Relaxed structures: Mg2PbSiAs4

In Mg2PbSiAs4, every As atom was replaced by P, Sb or Bi. Each began in the structure of Mg2PbSiAs4, and the atoms and the lattice relaxed within its symmetry.

Mg2PbSiAs4 (I-4), relaxed in r2SCAN+SOC:
{"group": "I-4", "cell": {"a": 6.015, "c": 11.564}, "sites": [["As", "8g", 0.2226, 0.2619, 0.1366], ["Mg", "2a", 0, 0, 0], ["Mg", "2d", 0, 0.5, 0.75], ["Pb", "2b", 0, 0, 0.5], ["Si", "2c", 0, 0.5, 0.25]]}

Mg2PbSiAs4 (I-4), relaxed in HISS:
{"group": "I-4", "cell": {"a": 5.999, "c": 11.461}, "sites": [["As", "8g", 0.224, 0.265, 0.136], ["Mg", "2a", 0, 0, 0], ["Mg", "2d", 0, 0.5, 0.75], ["Pb", "2b", 0, 0, 0.5], ["Si", "2c", 0, 0.5, 0.25]]}

Mg2PbSiP4 (I-4), relaxed in r2SCAN:
{"group": "I-4", "cell": {"a": 5.826, "c": 11.106}, "sites": [["Mg", "2a", 0, 0, 0], ["Mg", "2d", 0, 0.5, 0.75], ["P", "8g", 0.221, 0.2661, 0.1373], ["Pb", "2b", 0, 0, 0.5], ["Si", "2c", 0, 0.5, 0.25]]}

Mg2PbSiP4 (I-4), relaxed in HISS:
{"group": "I-4", "cell": {"a": 5.801, "c": 10.996}, "sites": [["Mg", "2a", 0, 0, 0], ["Mg", "2d", 0, 0.5, 0.75], ["P", "8g", 0.2231, 0.2691, 0.1364], ["Pb", "2b", 0, 0, 0.5], ["Si", "2c", 0, 0.5, 0.25]]}

Mg2PbSiSb4 (I-4), relaxed in PBEsol:
{"group": "I-4", "cell": {"a": 6.47, "c": 12.54}, "sites": [["Mg", "2a", 0, 0, 0], ["Mg", "2d", 0, 0.5, 0.75], ["Pb", "2b", 0, 0, 0.5], ["Sb", "8g", 0.2258, 0.2594, 0.135], ["Si", "2c", 0, 0.5, 0.25]]}

Mg2PbSiSb4 (I-4), relaxed in HSE06:
{"group": "I-4", "cell": {"a": 6.484, "c": 12.573}, "sites": [["Mg", "2a", 0, 0, 0], ["Mg", "2d", 0, 0.5, 0.75], ["Pb", "2b", 0, 0, 0.5], ["Sb", "8g", 0.2264, 0.2609, 0.1346], ["Si", "2c", 0, 0.5, 0.25]]}

Mg2PbSiSb4 (I-4), relaxed in HISS:
{"group": "I-4", "cell": {"a": 6.464, "c": 12.487}, "sites": [["Mg", "2a", 0, 0, 0], ["Mg", "2d", 0, 0.5, 0.75], ["Pb", "2b", 0, 0, 0.5], ["Sb", "8g", 0.227, 0.2628, 0.1344], ["Si", "2c", 0, 0.5, 0.25]]}

Mg2PbSiBi4 (I-4), relaxed in PBEsol:
{"group": "I-4", "cell": {"a": 6.645, "c": 12.951}, "sites": [["Bi", "8g", 0.2265, 0.2561, 0.1346], ["Mg", "2a", 0, 0, 0], ["Mg", "2d", 0, 0.5, 0.75], ["Pb", "2b", 0, 0, 0.5], ["Si", "2c", 0, 0.5, 0.25]]}

Mg2PbSiBi4 (I-4), relaxed in r2SCAN+SOC:
{"group": "I-4", "cell": {"a": 6.647, "c": 13.205}, "sites": [["Bi", "8g", 0.2261, 0.2529, 0.1344], ["Mg", "2a", 0, 0, 0], ["Mg", "2d", 0, 0.5, 0.75], ["Pb", "2b", 0, 0, 0.5], ["Si", "2c", 0, 0.5, 0.25]]}

Mg2PbSiBi4 (I-4), relaxed in HSE06:
{"group": "I-4", "cell": {"a": 6.656, "c": 12.981}, "sites": [["Bi", "8g", 0.227, 0.2572, 0.1344], ["Mg", "2a", 0, 0, 0], ["Mg", "2d", 0, 0.5, 0.75], ["Pb", "2b", 0, 0, 0.5], ["Si", "2c", 0, 0.5, 0.25]]}

Mg2PbSiBi4 (I-4), relaxed in HISS:
{"group": "I-4", "cell": {"a": 6.63, "c": 12.884}, "sites": [["Bi", "8g", 0.2273, 0.2587, 0.1342], ["Mg", "2a", 0, 0, 0], ["Mg", "2d", 0, 0.5, 0.75], ["Pb", "2b", 0, 0, 0.5], ["Si", "2c", 0, 0.5, 0.25]]}

Mg2PbSiP4 (I-4), held on the lattice of Mg2PbSiAs4, relaxed in r2SCAN:
{"group": "I-4", "cell": {"a": 6.018, "c": 11.575}, "sites": [["Mg", "2a", 0, 0, 0], ["Mg", "2d", 0, 0.5, 0.75], ["P", "8g", 0.2195, 0.27, 0.1377], ["Pb", "2b", 0, 0, 0.5], ["Si", "2c", 0, 0.5, 0.25]]}

Mg2PbSiP4 (I-4), held on the lattice of Mg2PbSiAs4, relaxed in PBEsol:
{"group": "I-4", "cell": {"a": 6.015, "c": 11.524}, "sites": [["Mg", "2a", 0, 0, 0], ["Mg", "2d", 0, 0.5, 0.75], ["P", "8g", 0.2199, 0.2702, 0.1378], ["Pb", "2b", 0, 0, 0.5], ["Si", "2c", 0, 0.5, 0.25]]}

Mg2PbSiP4 (I-4), held on the lattice of Mg2PbSiAs4, relaxed in HSE06:
{"group": "I-4", "cell": {"a": 6.021, "c": 11.55}, "sites": [["Mg", "2a", 0, 0, 0], ["Mg", "2d", 0, 0.5, 0.75], ["P", "8g", 0.221, 0.2718, 0.1371], ["Pb", "2b", 0, 0, 0.5], ["Si", "2c", 0, 0.5, 0.25]]}

Mg2PbSiP4 (I-4), held on the lattice of Mg2PbSiAs4, relaxed in HISS:
{"group": "I-4", "cell": {"a": 5.999, "c": 11.463}, "sites": [["Mg", "2a", 0, 0, 0], ["Mg", "2d", 0, 0.5, 0.75], ["P", "8g", 0.2221, 0.2739, 0.1366], ["Pb", "2b", 0, 0, 0.5], ["Si", "2c", 0, 0.5, 0.25]]}
